Relaxed structures: CoNi2Al2

In CoNi2Al2, every Al atom was replaced by Fe or Cu. Each began in the structure of CoNi2Al2, and the atoms and the lattice relaxed within its symmetry.

CoNi2Fe2 (I4/mmm), held on the lattice of CoNi2Al2, spin-polarized, relaxed in PBE (VASP):
{"group": "I4/mmm", "cell": {"a": 2.83, "c": 14.536}, "sites": [["Co", "2b", 0, 0, 0.5], ["Fe", "4e", 0, 0, 0.1011], ["Ni", "4e", 0, 0, 0.3031]]}
